Relaxed structures: DyNiSb

The amount of Hf in DyNiSb was varied, by putting it in place of one Dy atom in cells of 24 and 12 atoms. In each cell the atoms and the lattice relaxed.

Hf substituting for Dy in DyNiSb (F-43m), 25% Hf, spin-polarized, relaxed in PBEsol:
{"group": "P-43m", "cell": {"a": 6.216}, "sites": [["Dy", "3d", 0, 0, 0.5], ["Hf", "1b", 0.5, 0.5, 0.5], ["Ni", "4e", 0.2615, 0.2615, 0.2615], ["Sb", "1a", 0, 0, 0], ["Sb", "3c", 0, 0.5, 0.5]]}
